Relaxed structures: GeSH2

One point defect at a time was put into GeSH2: H vacancy (site 1 of 2); Ge vacancy; S-on-Ge antisite. The perfect cell has 36 atoms. Its lattice was held, and the atoms relaxed.

A neutral H vacancy (site 1 of 2) in GeSH2 (Cm), 36-atom cell, spin-polarized, relaxed in r2SCAN+rVV10:
35
Lattice="-0.5926 -5.1576 -7.5001 0.5926 -5.1576 7.5001 -8.932 -5.1576 -0.2839" pbc="T T T"
Ge -6.556 -8.616 -7.638
H -5.007 -8.556 -4.683
H -1.987 -6.938 -4.721
H -1.656 -7.424 -4.264
H -4.578 -8.156 -4.223
H -4.5 -5.158 -4.087
H -8.658 -10.315 -3.014
S -0.834 -5.158 -1.949
S -6.9 -12.048 -1.616
S -6.9 -8.582 -1.616
S -6.87 -5.158 -1.559
S -3.952 -10.315 -1.525
S -0.967 -8.632 -1.46
S -0.967 -1.683 -1.46
S -3.928 -6.854 -1.377
S -3.928 -3.461 -1.377
Ge -0.099 -6.756 -0.264
Ge -0.099 -3.559 -0.264
Ge -5.979 -10.315 -0.244
Ge -2.968 -11.991 -0.116
Ge -2.968 -8.639 -0.116
Ge -5.964 -6.857 -0.138
Ge -3.327 -5.158 0.215
H -7.607 -11.833 2.711
H -4.234 -10.315 2.743
H -7.607 -8.797 2.711
H -1.156 -5.158 2.673
H -1.394 -8.535 2.779
H -4.415 -6.916 2.817
H -6.981 -12.104 3.012
H -6.981 -8.526 3.012
H -1.063 -8.048 3.237
H -3.985 -7.317 3.277
H -1.135 -5.158 3.419
Ge -8.33 -10.315 7.166

A neutral H vacancy (site 1 of 2) in GeSH2 (Cm), 36-atom cell, spin-polarized, relaxed in rVV10:
35
Lattice="-0.6002 -5.2919 -7.0581 0.6002 -5.2919 7.0581 -9.176 -5.2919 -0.257" pbc="T T T"
Ge -9.743 -10.584 -7.261
Ge -6.729 -8.84 -7.077
H -2.075 -7.394 -4.514
H -5.127 -8.57 -4.417
H -1.711 -7.813 -4.007
H -4.7 -8.182 -3.934
H -8.835 -10.584 -3.011
S -0.827 -5.292 -2.049
S -7.084 -12.369 -1.535
S -4.06 -10.584 -1.48
S -7.084 -8.799 -1.535
S -7.051 -5.292 -1.462
S -0.989 -8.87 -1.379
S -0.989 -1.714 -1.379
S -4.011 -7.014 -1.231
S -4.011 -3.57 -1.231
Ge -0.12 -6.892 -0.254
Ge -0.12 -3.692 -0.254
Ge -6.129 -10.584 -0.166
Ge -3.041 -12.271 -0.018
Ge -3.041 -8.896 -0.018
Ge -6.129 -7.036 -0.019
Ge -3.353 -5.292 0.383
H -7.857 -12.132 2.451
H -7.857 -9.036 2.451
H -1.475 -8.482 2.544
H -1.014 -5.292 2.487
H -4.511 -10.584 2.596
H -4.527 -7.306 2.641
H -7.287 -12.439 2.831
H -7.287 -8.729 2.831
H -1.111 -8.062 3.051
H -4.1 -7.694 3.124
H -4.132 -10.584 3.244
H -0.908 -5.292 3.231

A neutral S-on-Ge antisite in GeSH2 (Cm), 36-atom cell, spin-polarized, relaxed in r2SCAN+rVV10:
36
Lattice="-0.5926 -5.1576 -7.5001 0.5926 -5.1576 7.5001 -8.932 -5.1576 -0.2839" pbc="T T T"
H -5.138 -8.736 -4.856
H -8.24 -10.315 -4.779
H -2.147 -6.822 -4.65
H -4.644 -8.749 -4.296
H -7.484 -6.973 -4.305
H -7.733 -10.315 -4.232
H -1.637 -6.847 -4.108
S -6.979 -5.158 -1.686
S -6.997 -12.016 -1.574
S -6.997 -8.615 -1.574
S -4.037 -6.974 -1.596
S -4.037 -3.341 -1.596
S -3.993 -10.315 -1.503
S -1.018 -8.57 -1.353
S -1.018 -1.745 -1.353
S -1.06 -5.158 -1.154
Ge -5.982 -6.838 -0.288
Ge -6.003 -10.315 -0.204
Ge -3.095 -12.07 -0.13
Ge -3.095 -8.56 -0.13
S -2.726 -5.158 0.046
Ge -0.004 -6.967 0.103
Ge -0.004 -3.348 0.103
H -7.395 -12.133 2.646
H -7.395 -8.497 2.646
H -4.545 -6.737 2.645
H -4.487 -10.315 2.732
H -1.555 -8.651 2.85
H -1.342 -5.158 2.866
H -6.891 -8.5 3.196
H -4.052 -6.724 3.204
H -3.994 -10.315 3.29
H -1.044 -8.625 3.392
H -0.855 -5.158 3.431
Ge -5.389 -8.635 7.212
Ge 0.567 -5.158 7.462

A neutral S-on-Ge antisite in GeSH2 (Cm), 36-atom cell, spin-polarized, relaxed in rVV10 (doubtful: it relaxed to a cell whose proportions differ from the given one's by over 8%):
36
Lattice="-0.6002 -5.2919 -7.0581 0.6002 -5.2919 7.0581 -9.176 -5.2919 -0.257" pbc="T T T"
Ge -3.773 -7.128 -7.107
H -5.316 -9.067 -4.6
H -8.512 -10.584 -4.494
H -2.166 -6.9 -4.391
H -7.992 -10.584 -3.951
H -4.82 -9.089 -4.035
H -7.669 -7.245 -4.05
H -1.63 -6.935 -3.866
H -1.63 -3.649 -3.866
S -7.178 -5.292 -1.655
S -4.164 -7.179 -1.579
S -7.191 -12.32 -1.475
S -7.191 -8.848 -1.475
S -4.114 -10.584 -1.38
S -1.05 -8.791 -1.311
S -1.05 -1.793 -1.311
S -1.086 -5.292 -1.101
Ge -6.134 -6.996 -0.229
Ge -6.134 -3.588 -0.229
Ge -6.175 -10.584 -0.071
Ge -0.014 -10.584 0.003
Ge -3.173 -8.748 -0.049
S -2.784 -5.292 0.082
Ge -0.014 -7.157 0.172
Ge -0.014 -3.427 0.172
H -7.591 -12.537 2.468
H -4.555 -10.584 2.526
H -7.591 -8.631 2.468
H -4.716 -6.809 2.458
H -1.565 -8.976 2.668
H -1.365 -5.292 2.67
H -7.069 -8.631 3.008
H -4.22 -6.787 3.023
H -4.046 -10.584 3.078
H -0.886 -5.292 3.248
S -3.564 -8.697 5.48
